Relaxed structures: In3AlN3P

Films of In3AlN3P with (11-20) faces were cut to different thicknesses. Each has the bulk's composition, and bare surfaces. Indices refer to the conventional cell of the ordered crystal (P3m1). The in-plane lattice was held at the bulk's, and all atoms relaxed.

The (11-20) surface of In3AlN3P (P3m1), 3.5 Å film, relaxed in r2SCAN:
16
Lattice="11.9309 0 0 0 6.1664 0 0 0 14.7713" pbc="T T F"
P 11.191 3.048 5.739
N 4.909 3.271 6.711
N 8.006 5.183 6.672
In 8.97 3.366 6.783
In 5.993 4.968 7.009
Al 3.176 3.342 7.138
In 0.287 4.794 7.172
N 2.328 4.915 7.19
Al 3.176 0.259 7.634
In 0.287 1.711 7.599
N 2.328 1.832 7.581
In 5.993 1.885 7.762
In 8.97 0.283 7.988
N 4.909 0.188 8.061
N 8.006 2.1 8.099
P 11.191 6.131 9.032

The (11-20) surface of In3AlN3P (P3m1), 3.5 Å film, relaxed in PBEsol:
16
Lattice="11.9494 0 0 0 6.1337 0 0 0 14.7713" pbc="T T F"
P 11.203 3.036 5.741
N 4.922 3.248 6.692
N 8.016 5.15 6.656
In 8.99 3.339 6.799
In 6.008 4.938 7.02
Al 3.183 3.329 7.134
In 0.285 4.774 7.174
N 2.323 4.9 7.159
Al 3.183 0.263 7.637
In 0.285 1.707 7.597
N 2.323 1.833 7.612
In 6.008 1.871 7.752
In 8.99 0.272 7.972
N 4.922 0.181 8.08
N 8.016 2.083 8.115
P 11.203 6.102 9.031

The (11-20) surface of In3AlN3P (P3m1), 5.3 Å film, relaxed in r2SCAN:
24
Lattice="11.9309 0 0 0 6.1664 0 0 0 16.5425" pbc="T T F"
P 11.278 2.799 5.882
In 0.483 4.947 6.436
N 7.902 5.214 6.517
N 4.937 3.077 6.574
In 8.934 3.41 6.646
In 5.855 4.93 6.676
N 2.521 5.026 6.806
Al 3.202 3.327 6.937
N 4.996 0.024 8.271
In 8.565 0.135 8.271
In 5.788 2.032 8.271
N 2.516 2.058 8.271
In 0.272 2.168 8.271
N 8.013 2.212 8.271
P 11.128 6.088 8.271
Al 3.076 6.151 8.271
Al 3.202 3.327 9.606
N 2.521 5.026 9.736
In 8.934 3.41 9.897
In 5.855 4.93 9.866
N 4.937 3.077 9.968
N 7.902 5.214 10.025
In 0.483 4.947 10.106
P 11.278 2.799 10.661

The (11-20) surface of In3AlN3P (P3m1), 5.3 Å film, relaxed in PBEsol:
24
Lattice="11.9494 0 0 0 6.1337 0 0 0 16.5425" pbc="T T F"
P 11.294 2.768 5.895
In 0.479 4.914 6.453
N 7.919 5.195 6.504
N 4.948 3.052 6.563
In 8.961 3.399 6.66
In 5.876 4.895 6.691
N 2.518 5.012 6.796
Al 3.206 3.313 6.94
N 5.004 0.025 8.271
In 8.573 0.132 8.271
N 2.515 2.034 8.271
In 5.797 2.027 8.271
In 0.276 2.165 8.271
N 8.019 2.203 8.271
Al 3.071 6.129 8.271
P 11.133 6.06 8.271
Al 3.206 3.313 9.603
N 2.518 5.012 9.747
In 8.961 3.399 9.882
In 5.876 4.895 9.852
N 4.948 3.052 9.98
N 7.919 5.195 10.039
In 0.479 4.914 10.089
P 11.294 2.768 10.648

The (11-20) surface of In3AlN3P (P3m1), 7.1 Å film, relaxed in r2SCAN:
32
Lattice="11.9309 0 0 0 6.1664 0 0 0 18.3138" pbc="T T F"
P 11.278 2.821 5.688
In 0.457 4.904 6.447
N 4.923 3.127 6.596
N 7.934 5.155 6.593
In 8.997 3.364 6.695
In 5.89 4.936 6.786
N 2.453 4.99 7
Al 3.225 3.343 7.107
In 0.373 2.121 7.996
In 8.622 0.127 8.236
In 5.786 2.031 8.181
N 7.977 2.178 8.207
P 11.167 6.106 8.233
Al 3.082 0.019 8.284
N 4.995 0.025 8.305
N 2.562 2.027 8.288
Al 3.082 3.102 10.03
N 4.995 3.108 10.009
N 2.562 5.111 10.026
P 11.167 3.023 10.081
In 8.622 3.211 10.078
In 5.786 5.115 10.133
N 7.977 5.262 10.107
In 0.373 5.204 10.318
Al 3.225 0.26 11.207
N 2.453 1.906 11.314
In 5.89 1.853 11.528
In 8.997 0.281 11.619
N 4.923 0.044 11.718
N 7.934 2.072 11.721
In 0.457 1.821 11.867
P 11.278 5.904 12.626

The (11-20) surface of In3AlN3P (P3m1), 7.1 Å film, relaxed in PBEsol:
32
Lattice="11.9494 0 0 0 6.1337 0 0 0 18.3138" pbc="T T F"
P 11.292 2.791 5.7
In 0.448 4.869 6.469
N 4.935 3.104 6.588
N 7.955 5.138 6.586
In 9.028 3.353 6.717
In 5.917 4.9 6.809
N 2.448 4.976 6.987
Al 3.233 3.332 7.112
In 0.378 2.109 7.996
In 8.634 0.127 8.244
In 5.795 2.023 8.185
N 7.983 2.169 8.207
P 11.176 6.072 8.25
Al 3.077 0.024 8.29
N 5.001 0.024 8.307
N 2.56 2.013 8.295
Al 3.077 3.091 10.024
N 5.001 3.091 10.007
N 2.56 5.08 10.019
P 11.176 3.005 10.064
In 8.634 3.193 10.07
In 5.795 5.09 10.129
N 7.983 5.236 10.107
In 0.378 5.176 10.318
Al 3.233 0.265 11.202
N 2.448 1.909 11.327
In 5.917 1.834 11.505
In 9.028 0.286 11.597
N 4.935 0.037 11.726
N 7.955 2.071 11.728
In 0.448 1.802 11.844
P 11.292 5.858 12.614

The (11-20) surface of In3AlN3P (P3m1), 8.9 Å film, relaxed in r2SCAN:
40
Lattice="11.9309 0 0 0 6.1664 0 0 0 20.0851" pbc="T T F"
P 11.308 2.791 5.65
In 0.513 4.897 6.316
N 4.904 3.108 6.642
N 7.932 5.14 6.564
In 9.025 3.368 6.682
In 5.892 4.913 6.759
N 2.448 4.991 7.064
Al 3.224 3.351 7.19
In 0.358 2.113 7.98
P 11.147 6.094 8.034
In 8.613 0.103 8.239
In 5.799 2.035 8.235
N 7.995 2.169 8.223
N 5.005 0.033 8.274
Al 3.101 0.01 8.377
N 2.554 2.033 8.407
Al 3.102 3.023 10.043
P 11.211 3.043 10.043
N 5.004 3.065 10.043
In 8.63 3.206 10.043
In 5.704 5.133 10.043
In 0.466 5.227 10.043
N 2.651 5.194 10.043
N 7.897 5.25 10.043
Al 3.101 0.01 11.708
N 2.554 2.033 11.678
N 5.005 0.033 11.811
In 8.613 0.103 11.846
In 5.799 2.035 11.85
N 7.995 2.169 11.862
In 0.358 2.113 12.105
P 11.147 6.094 12.051
Al 3.224 3.351 12.895
N 2.448 4.991 13.022
In 5.892 4.913 13.326
N 4.904 3.108 13.444
In 9.025 3.368 13.403
N 7.932 5.14 13.521
In 0.513 4.897 13.769
P 11.308 2.791 14.435

The (11-20) surface of In3AlN3P (P3m1), 8.9 Å film, relaxed in PBEsol:
40
Lattice="11.9494 0 0 0 6.1337 0 0 0 20.0851" pbc="T T F"
P 11.319 2.753 5.676
In 0.505 4.861 6.329
N 4.918 3.087 6.635
N 7.955 5.125 6.559
In 9.054 3.358 6.709
In 5.921 4.879 6.782
N 2.443 4.977 7.055
Al 3.233 3.339 7.197
In 0.364 2.101 7.991
P 11.158 6.053 8.05
In 8.627 0.105 8.247
In 5.809 2.029 8.242
N 8.002 2.161 8.228
N 5.011 0.035 8.276
Al 3.099 0.019 8.378
N 2.552 2.017 8.412
Al 3.097 3.032 10.043
P 11.217 3.017 10.043
N 5.009 3.052 10.043
In 8.638 3.19 10.043
N 2.654 5.146 10.043
In 5.715 5.112 10.043
In 0.474 5.192 10.043
N 7.905 5.226 10.043
Al 3.099 0.019 11.707
N 2.552 2.017 11.673
N 5.011 0.035 11.81
In 8.627 0.105 11.838
In 5.809 2.029 11.843
N 8.002 2.161 11.857
P 11.158 6.053 12.035
In 0.364 2.101 12.094
Al 3.233 3.339 12.888
N 2.443 4.977 13.03
In 5.921 4.879 13.303
N 4.918 3.087 13.45
In 9.054 3.358 13.376
N 7.955 5.125 13.526
In 0.505 4.861 13.756
P 11.319 2.753 14.409
